Relaxed structures: Ti4Co3IrAs4

In Ti4Co3IrAs4, every As atom was replaced by P, Sb or Bi. Each began in the structure of Ti4Co3IrAs4, and the atoms and the lattice relaxed within its symmetry.

Ti4Co3IrAs4 (P-43m), relaxed in LDA+U (VASP):
{"group": "P-43m", "cell": {"a": 5.558}, "sites": [["As", "4e", 0.2577, 0.2577, 0.7423], ["Co", "3c", 0, 0.5, 0.5], ["Ir", "1a", 0, 0, 0], ["Ti", "4e", 0.2591, 0.2591, 0.2591]]}

Ti4Co3IrP4 (P-43m), relaxed in PBEsol (GPAW):
{"group": "P-43m", "cell": {"a": 5.492}, "sites": [["Co", "3c", 0, 0.5, 0.5], ["Ir", "1a", 0, 0, 0], ["P", "4e", 0.2546, 0.2546, 0.7454], ["Ti", "4e", 0.2605, 0.2605, 0.2605]]}

Ti4Co3IrP4 (P-43m), relaxed in r2SCAN (VASP):
{"group": "P-43m", "cell": {"a": 5.515}, "sites": [["Co", "3c", 0, 0.5, 0.5], ["Ir", "1a", 0, 0, 0], ["P", "4e", 0.2546, 0.2546, 0.7454], ["Ti", "4e", 0.2607, 0.2607, 0.2607]]}

Ti4Co3IrSb4 (P-43m), relaxed in HSE06 (VASP):
{"group": "P-43m", "cell": {"a": 5.892}, "sites": [["Co", "3c", 0, 0.5, 0.5], ["Ir", "1a", 0, 0, 0], ["Sb", "4e", 0.2572, 0.2572, 0.7428], ["Ti", "4e", 0.2533, 0.2533, 0.2533]]}

Ti4Co3IrSb4 (P-43m), relaxed in PBEsol (GPAW):
{"group": "P-43m", "cell": {"a": 5.895}, "sites": [["Co", "3c", 0, 0.5, 0.5], ["Ir", "1a", 0, 0, 0], ["Sb", "4e", 0.2571, 0.2571, 0.7429], ["Ti", "4e", 0.2533, 0.2533, 0.2533]]}

Ti4Co3IrBi4 (P-43m), relaxed in PBEsol (GPAW):
{"group": "P-43m", "cell": {"a": 6.027}, "sites": [["Bi", "4e", 0.2592, 0.2592, 0.7408], ["Co", "3c", 0, 0.5, 0.5], ["Ir", "1a", 0, 0, 0], ["Ti", "4e", 0.2501, 0.2501, 0.2501]]}

Ti4Co3IrBi4 (P-43m), relaxed in r2SCAN (VASP):
{"group": "P-43m", "cell": {"a": 6.069}, "sites": [["Bi", "4e", 0.2594, 0.2594, 0.7406], ["Co", "3c", 0, 0.5, 0.5], ["Ir", "1a", 0, 0, 0], ["Ti", "4e", 0.2497, 0.2497, 0.2497]]}

Ti4Co3IrBi4 (P-43m), relaxed in LDA+U (VASP):
{"group": "P-43m", "cell": {"a": 5.949}, "sites": [["Bi", "4e", 0.2615, 0.2615, 0.7385], ["Co", "3c", 0, 0.5, 0.5], ["Ir", "1a", 0, 0, 0], ["Ti", "4e", 0.2501, 0.2501, 0.2501]]}

Ti4Co3IrP4 (P-43m), held on the lattice of Ti4Co3IrAs4, relaxed in HSE06 (VASP):
{"group": "P-43m", "cell": {"a": 5.624}, "sites": [["Co", "3c", 0, 0.5, 0.5], ["Ir", "1a", 0, 0, 0], ["P", "4e", 0.2546, 0.2546, 0.7454], ["Ti", "4e", 0.2601, 0.2601, 0.2601]]}

Ti4Co3IrP4 (P-43m), held on the lattice of Ti4Co3IrAs4, relaxed in PBEsol (GPAW):
{"group": "P-43m", "cell": {"a": 5.636}, "sites": [["Co", "3c", 0, 0.5, 0.5], ["Ir", "1a", 0, 0, 0], ["P", "4e", 0.2547, 0.2547, 0.7453], ["Ti", "4e", 0.2596, 0.2596, 0.2596]]}

Ti4Co3IrP4 (P-43m), held on the lattice of Ti4Co3IrAs4, relaxed in r2SCAN (VASP):
{"group": "P-43m", "cell": {"a": 5.661}, "sites": [["Co", "3c", 0, 0.5, 0.5], ["Ir", "1a", 0, 0, 0], ["P", "4e", 0.2548, 0.2548, 0.7452], ["Ti", "4e", 0.2597, 0.2597, 0.2597]]}
